Relaxed structures: SnGe3O8

One point defect at a time was put into SnGe3O8: O vacancy (site 2 of 3); Ge vacancy (site 1 of 2); H interstitial. The perfect cell has 24 atoms. Its lattice was held, and the atoms relaxed.

A neutral O vacancy (site 2 of 3) in SnGe3O8 (Cmmm), 24-atom cell, relaxed in PBE (VASP):
{"group": "Imm2", "cell": {"a": 6.419, "b": 11.998, "c": 6.513}, "sites": [["Ge", "2a", 0, 0, 0.4995], ["Ge", "2b", 0, 0.5, 0.475], ["Ge", "4d", 0, 0.1213, 0.0032], ["Ge", "4d", 0, 0.3805, 0.9899], ["O", "2a", 0, 0, 0.1944], ["O", "2a", 0, 0, 0.8086], ["O", "2b", 0, 0.5, 0.1981], ["O", "4d", 0, 0.2443, 0.8168], ["O", "4d", 0, 0.2531, 0.1795], ["O", "8e", 0.197, 0.3846, 0.5155], ["O", "8e", 0.1981, 0.1158, 0.495], ["Sn", "4d", 0, 0.2498, 0.4986]]}

A neutral H interstitial in SnGe3O8 (Cmmm), 24-atom cell, relaxed in PBE (VASP):
25
Lattice="0 -6.4189 0 0 0 -6.5132 5.9992 3.2094 3.2566" pbc="T T T"
Ge 0.072 -3.289 -6.456
O 2.998 -3.118 -4.366
O 4.586 1.336 -3.49
O 1.398 -5.131 -3.268
Ge 1.456 -3.218 -3.198
Sn 2.944 -0.032 -3.223
Ge 4.525 -3.079 -3.147
O 1.373 -1.304 -3.145
O 4.59 -1.228 -3.142
O 3.021 -3.278 -1.994
O 0.001 -3.286 -1.936
O 5.962 3.132 -1.922
O 3.015 0.052 -1.167
O 5.976 0.06 -1.249
O 1.405 -1.947 -0.002
O 4.593 -1.946 -0.006
Ge 4.53 -0.055 0.004
O 1.44 -4.54 0.124
Sn 3.009 -3.223 0.077
Ge 5.992 -3.211 0.072
Ge 1.455 -0.037 0.052
O 4.591 1.884 0.249
O 2.995 -0.087 1.226
H 4.672 1.452 2.023
O 5.989 -3.139 2.063
